Monoclinic Y2H2SeS3 from first principles

This crystal was built from YHSe2 (Pmn21) by replacing 75% of the Se by S in an ordered pattern.

We optimised the atoms and lattice with plane-wave HSE06+D3 in VASP, keeping the symmetry. We then ran the hybrid DD-r2SCANH (VASP) on the result. For comparison we relaxed it with r2SCAN+D3(BJ) (our DFT code) and the machine-learned potential MACE-MPA-0+D3(BJ).

Computing times, on virtual CPUs of a shared AMD EPYC server
Method | k-points | One run
HSE06+D3 (VASP) | 3×2×3 | not given
r2SCAN+D3(BJ) (our DFT code) | 6×3×5 | 49 s on 1 CPU
DD-r2SCANH (VASP) | 4×2×3 | not given
MACE-MPA-0+D3(BJ) | n/a | under 1 s on 1 CPU
One run is the wall time to compute the 8-atom cell from scratch, at fixed geometry with those k-points, plus any analysis of its bands, orbitals and charges, which differs between methods. One run of DD-r2SCANH (VASP) leaves out the run for its permittivity. Semilocal runs correct the energies, forces and stresses of HSE06+D3 (VASP) for a coarse k-mesh, and a single run's time leaves them out.

The formation energy's elemental references include the S8 molecule. HSE06+D3 (VASP): In tests on layered crystals, this functional mostly had a layer's own lattice within 1%, but put the layers 2 to 3% too far apart. DD-r2SCANH is a dielectric-dependent global hybrid on r2SCAN, whose share of exact exchange is 1/ε∞. By the cell's electronic permittivity in r2SCAN, 1/ε∞ is 21.5%. The HSE06+D3 k-mesh is coarse, which can put its gap about 0.1 eV off.

Band gap (eV): HSE06+D3 gives 2.96, r2SCAN+D3(BJ) gives 2.34, DD-r2SCANH gives 3.71
Formation energy (eV/atom): r2SCAN+D3(BJ) gives −1.564, MACE-MPA-0+D3(BJ) gives −1.419
Volume per atom (Å³): HSE06+D3 gives 22.50, r2SCAN+D3(BJ) gives 21.93, MACE-MPA-0+D3(BJ) gives 21.39
Bulk modulus (GPa): MACE-MPA-0+D3(BJ) gives 29
Harmonic-mean electron mass (m_e): r2SCAN+D3(BJ) gives 1.087
Harmonic-mean hole mass (m_e): r2SCAN+D3(BJ) gives 0.69
Shear modulus (GPa): MACE-MPA-0+D3(BJ) gives 16

In HSE06+D3 the gap is indirect; the valence edge is mainly S p and Se p.

At 0 K, HSE06+D3 finds no imaginary vibration at the zone centre.

The crystal is monoclinic (Pm). Its primitive cell in POSCAR format:
Y2H2SeS3
1.0
4.0545 0 0
0 8.0781 -0.0289
0 -0.0214 5.4967
H S Se Y
2 3 1 2
Direct
0 0.587 0.7013
0.5 0.4171 0.204
0 0.0984 0.5001
0 0.6323 0.4668
0.5 0.3692 0.9693
0.5 0.89 0.9981
0 0.1428 0.003
0.5 0.8633 0.4985

Y has 4 S at 2.74 to 2.78 and 2 Se at 2.75 to 2.88 Å.